Relaxed structures: AgHS

One point defect at a time was put into AgHS: S vacancy; Ag vacancy. The perfect cell has 24 atoms. Its lattice was held, and the atoms relaxed.

AgHS (C2/m), relaxed in r2SCAN (our DFT code):
{"group": "C2/m", "cell": {"a": 7.615, "b": 4.389, "c": 6.125, "beta": 90.93}, "sites": [["Ag", "4i", 0.0037, 0, 0.2606], ["H", "4i", 0.1664, 0.5, 0.9741], ["S", "4i", 0.1636, 0.5, 0.7541]]}

AgHS (C2/m), relaxed in PBEsol (our DFT code):
{"group": "C2/m", "cell": {"a": 7.483, "b": 4.316, "c": 5.979, "beta": 90.74}, "sites": [["Ag", "4i", 0.0028, 0, 0.2578], ["H", "4i", 0.1665, 0.5, 0.9846], ["S", "4i", 0.1642, 0.5, 0.7561]]}

AgHS (C2/m), relaxed in LDA (CP2K):
{"group": "C2/m", "cell": {"a": 7.432, "b": 4.284, "c": 5.796, "beta": 90.7}, "sites": [["Ag", "4i", 0.0028, 0, 0.2566], ["H", "4i", 0.1665, 0.5, 0.9909], ["S", "4i", 0.1643, 0.5, 0.7551]]}

A neutral S vacancy in AgHS (C2/m), 24-atom cell, relaxed in r2SCAN (our DFT code):
23
Lattice="-0.1765 4.3895 6.1222 -0.1765 -4.3895 6.1222 7.6077 0 0.3425" pbc="T T T"
H 4.943 0 0.448
S 4.95 0 1.797
Ag 7.457 0 2.056
Ag 0.393 0 4.657
Ag 3.545 -1.484 4.78
H 2.327 0 4.756
Ag 3.545 1.484 4.78
S 6.155 -2.044 4.923
S 6.155 2.044 4.923
H 6.119 -2.074 6.271
H 6.119 2.074 6.271
H 1.139 -2.349 6.384
H 1.139 2.349 6.384
H 4.992 0 6.645
S 1.039 -2.232 7.725
Ag -0.118 0 7.749
S 1.039 2.232 7.725
Ag 3.55 -2.127 8.039
S 4.903 0 7.991
Ag 3.55 2.127 8.039
S 2.209 0 10.788
Ag 7.241 0 11.035
H 2.25 0 12.134

A neutral S vacancy in AgHS (C2/m), 24-atom cell, relaxed in PBEsol (our DFT code):
23
Lattice="-0.1817 4.3159 5.9767 -0.1817 -4.3159 5.9767 7.4756 0 0.3241" pbc="T T T"
H 4.902 0 0.363
S 4.89 0 1.729
Ag 7.365 0 1.975
Ag 0.359 0 4.561
H 2.273 0 4.642
Ag 3.464 -1.489 4.688
Ag 3.464 1.489 4.688
S 6.053 -2.014 4.812
S 6.053 2.014 4.812
H 1.11 -2.274 6.171
H 6.01 -2.025 6.177
H 6.01 2.025 6.177
H 1.11 2.274 6.171
H 4.837 0 6.407
S 1.013 -2.179 7.533
S 1.013 2.179 7.533
Ag -0.169 0 7.56
Ag 3.483 -2.118 7.818
S 4.784 0 7.776
Ag 3.483 2.118 7.818
S 2.165 0 10.561
Ag 7.096 0 10.805
H 2.21 0 11.924

A neutral S vacancy in AgHS (C2/m), 24-atom cell, relaxed in LDA (CP2K):
23
Lattice="-0.1772 4.2835 5.7937 -0.1772 -4.2835 5.7937 7.4248 0 0.318" pbc="T T T"
H 4.912 0 0.296
S 4.876 0 1.663
Ag 7.34 0 1.915
Ag 0.381 0 4.427
H 2.282 0 4.509
Ag 3.414 -1.532 4.567
Ag 3.414 1.532 4.567
S 6.031 -1.999 4.659
S 6.031 1.999 4.659
H 1.099 -2.205 5.946
H 1.099 2.205 5.946
H 5.982 -1.998 6.024
H 5.982 1.998 6.024
H 4.745 0 6.169
S 1.005 -2.148 7.312
Ag -0.21 0 7.333
S 1.005 2.148 7.312
S 4.724 0 7.54
Ag 3.46 -2.124 7.569
Ag 3.46 2.124 7.569
S 2.181 0 10.253
Ag 7.06 0 10.501
H 2.214 0 11.618

A neutral Ag vacancy in AgHS (C2/m), 24-atom cell, relaxed in r2SCAN (our DFT code):
23
Lattice="-0.1765 4.3895 6.1222 -0.1765 -4.3895 6.1222 7.6077 0 0.3425" pbc="T T T"
H 5.517 0 0.659
S 5.069 0 1.931
Ag -0.088 0 3.129
S 2.362 0 4.661
S 6.282 -2.157 4.798
Ag 3.737 -2.121 4.797
Ag 3.737 2.121 4.797
S 6.282 2.157 4.798
H 1.914 0 5.934
H 6.406 -1.832 6.101
H 6.406 1.832 6.101
H 4.789 0 6.525
H 0.844 -2.56 6.617
H 0.844 2.56 6.617
Ag 3.516 -2.27 7.918
S 0.971 -2.231 7.919
S 4.776 0 7.873
S 0.971 2.231 7.919
Ag 3.516 2.27 7.918
Ag 7.353 0 8.139
Ag -0.278 0 10.698
S 2.3 0 10.964
H 2.288 0 12.312

A neutral Ag vacancy in AgHS (C2/m), 24-atom cell, relaxed in PBEsol (our DFT code):
23
Lattice="-0.1817 4.3159 5.9767 -0.1817 -4.3159 5.9767 7.4756 0 0.3241" pbc="T T T"
H 2.648 0 0.138
H 5.468 0 0.611
S 4.989 0 1.892
Ag -0.092 0 3.051
S 2.303 0 4.534
Ag 3.668 -2.081 4.691
S 6.175 -2.117 4.674
Ag 3.668 2.081 4.691
S 6.175 2.117 4.674
H 1.824 0 5.815
H 6.315 -1.745 5.983
H 6.315 1.745 5.983
H 4.643 0 6.289
H 0.796 -2.571 6.42
H 0.796 2.571 6.42
S 0.935 -2.199 7.729
Ag 3.442 -2.235 7.713
S 4.675 0 7.656
S 0.935 2.199 7.729
Ag 3.442 2.235 7.713
Ag 7.205 0 7.905
Ag -0.276 0 10.474
S 2.253 0 10.724

A neutral Ag vacancy in AgHS (C2/m), 24-atom cell, relaxed in LDA (CP2K):
23
Lattice="-0.1772 4.2835 5.7937 -0.1772 -4.2835 5.7937 7.4248 0 0.318" pbc="T T T"
H 2.643 0 0.156
H 5.492 0 0.551
S 4.998 0 1.83
Ag -0.09 0 2.959
S 2.247 0 4.403
S 6.12 -2.094 4.55
S 6.12 2.094 4.55
Ag 3.627 -2.057 4.555
Ag 3.627 2.057 4.555
H 1.755 0 5.683
H 6.271 -1.703 5.854
H 6.271 1.703 5.854
H 4.605 0 6.077
H 0.796 -2.582 6.173
H 0.796 2.582 6.173
S 4.661 0 7.444
S 0.948 -2.189 7.477
Ag 3.441 -2.226 7.473
S 0.948 2.189 7.477
Ag 3.441 2.226 7.473
Ag 7.176 0 7.641
Ag -0.284 0 10.179
S 2.231 0 10.376
